Relaxed structures: BaHfCCl

The amount of Sr in BaHfCCl was varied, by putting it in place of one Ba atom in cells of 28 and 16 atoms. In each cell the atoms and the lattice relaxed.

Sr substituting for Ba in BaHfCCl (R3m), 14.3% Sr, relaxed in PBE (GPAW):
{"group": "R3", "cell": {"a": 9.453, "c": 22.55}, "sites": [["Ba", "9b", 0.047, 0.2373, 0.3284], ["Ba", "9b", 0.1426, 0.7134, 0.6618], ["C", "3a", 0, 0, 0.9053], ["C", "9b", 0.0471, 0.2362, 0.572], ["C", "9b", 0.1428, 0.7147, 0.9047], ["Cl", "3a", 0, 0, 0.4479], ["Cl", "9b", 0.0486, 0.2387, 0.1146], ["Cl", "9b", 0.1464, 0.7134, 0.4465], ["Hf", "3a", 0, 0, 0.2013], ["Hf", "9b", 0.0469, 0.2374, 0.8679], ["Hf", "9b", 0.1426, 0.7141, 0.2009], ["Sr", "3a", 0, 0, 0.6549]]}

Sr substituting for Ba in BaHfCCl (R3m), 25% Sr, relaxed in PBE (GPAW):
{"group": "R3m", "cell": {"a": 7.145, "c": 22.428}, "sites": [["Ba", "9b", 0.0013, 0.5006, 0.2338], ["C", "3a", 0, 0, 0.476], ["C", "9b", 0.1672, 0.3344, 0.8106], ["Cl", "3a", 0, 0, 0.0195], ["Cl", "9b", 0.004, 0.502, 0.0178], ["Hf", "3a", 0, 0, 0.7733], ["Hf", "9b", 0.0003, 0.5002, 0.7725], ["Sr", "3a", 0, 0, 0.227]]}
